Trigonal In3Ga2B2As7 from first principles

In3Ga2B2As7 was modelled from In3Ga2Al2Sb7 (R3m; itself made from InSb by substitution) by replacing Sb by P, then replacing Al by B, then replacing P by As.

How was it computed?
We optimised the atoms and lattice with plane-wave r2SCAN, keeping the symmetry. For comparison we relaxed it with PBEsol, the machine-learned potential PET-OMAD-S and Hartree-Fock.

Computing times, on virtual CPUs of a shared AMD EPYC server
Method | k-points | One run
r2SCAN | 8×8×8 | 2.6 min on 2 CPUs
PBEsol | 8×8×8 | 1.7 min on 2 CPUs
HSE06 | 4×4×4 | 96 s on 4 CPUs
Hartree-Fock | 4×4×4 | 3.6 min on 4 CPUs
PET-OMAD-S | n/a | under 1 s on 1 CPU
One run is the wall time to compute the 14-atom cell from scratch, at fixed geometry with those k-points, plus any analysis of its bands, orbitals and charges, which differs between methods. Semilocal runs correct the energies, forces and stresses of Hartree-Fock for a coarse k-mesh, and a single run's time leaves them out.

Hartree-Fock is exact exchange with no correlation, and so no screening.

What does the calculation predict?
Method | Formation energy (eV/atom) | Volume per atom (Å³) | Bulk modulus (GPa) | Highest TO phonon at Γ (cm⁻¹)
r2SCAN | −0.060 | 22.59 | n/a | 632
PBEsol | 0.073 | 22.29 | n/a | 625
PET-OMAD-S | 0.068 | 22.30 | 66 | 603
Hartree-Fock | n/a | 23.41 | n/a | n/a

It has no band gap in r2SCAN.

What is known of its stability?
At 0 K, r2SCAN finds no imaginary vibration at the zone centre.

Where are the atoms?
The crystal is trigonal, R3m (No. 160, hexagonal axes), with a = 3.975 Å, c = 69.339 Å. Its sites are B 3a (0, 0, 0.8596), 3a (0, 0, 0.2856); Ga 3a (0, 0, 0.7143), 3a (0, 0, 0.4283); In 3a (0, 0, 0.9978), 3a (0, 0, 0.1460), 3a (0, 0, 0.5720); As 3a (0, 0, 0.0355), 3a (0, 0, 0.7495), 3a (0, 0, 0.4632), 3a (0, 0, 0.1839), 3a (0, 0, 0.8892), 3a (0, 0, 0.6099), 3a (0, 0, 0.3152). In has 4 As at 2.55 to 2.63 Å; Ga has 4 As at 2.42 to 2.45 Å; B has 4 As at 2.05 to 2.38 Å.